Computed properties of Pt5Ni2Ge4 (P3m1)

This crystal was built from Co5Ni2Ge4 (P3m1; itself made from Co7Ge4 by substitution) by replacing Co by Pt.

Method
We optimised the atoms and lattice with plane-wave r2SCAN in VASP, keeping the symmetry. For comparison we relaxed it with PBEsol (VASP) and the machine-learned potential MACE-MPA-0.

Computing times, on virtual CPUs of a shared Intel Xeon server
Method | k-points | One run
r2SCAN (VASP) | 10×10×4 | not given
r2SCAN (GPAW) | 10×10×4 | 6.9 min on 8 CPUs
PBEsol (VASP) | 10×10×4 | not given
mBEEF (VASP) | 10×10×4 | not given
MACE-MPA-0 | n/a | under 1 s on 1 CPU
One run is the wall time to compute the 11-atom cell from scratch, at fixed geometry with those k-points, plus any analysis of its bands, orbitals and charges, which differs between methods.

A machine-learned potential finds that this structure, once disturbed, distorts and gains at least 11 meV per atom. The properties listed below are for a state with no moment on Ni. The density of states is a broadened average over interpolated bands, and can be 20% or more from the value at the Fermi level itself.

Structure
{"space_group": "P3m1 (No. 156)", "abc_angstrom": [3.961, 3.961, 12.557], "angles": [90, 90, 120], "sites": [["Pt", "1a", 0, 0, 0.8991], ["Pt", "1a", 0, 0, 0.1158], ["Pt", "1a", 0, 0, 0.6061], ["Pt", "1c", 0.6667, 0.3333, 0.4563], ["Pt", "1b", 0.3333, 0.6667, 0.7363], ["Ni", "1a", 0, 0, 0.3316], ["Ni", "1b", 0.3333, 0.6667, 0.2267], ["Ge", "1c", 0.6667, 0.3333, 0.8123], ["Ge", "1c", 0.6667, 0.3333, 0.2596], ["Ge", "1b", 0.3333, 0.6667, 0.0286], ["Ge", "1b", 0.3333, 0.6667, 0.5274]]}

Properties
Property | Method and value
Formation energy (eV/atom) | r2SCAN gives −0.298, PBEsol gives −0.313, MACE-MPA-0 gives −0.309
Volume per atom (Å³) | r2SCAN gives 15.51, PBEsol gives 15.17, MACE-MPA-0 gives 15.70
Density of states within 0.4 eV of E_F (states/eV per atom) | r2SCAN gives 0.37, PBEsol gives 0.40

It has no band gap in r2SCAN, and the states at the Fermi level are mainly Pt d and Ni d.

Stability
At 0 K, MACE-MPA-0 finds a vibration that is very soft or unstable.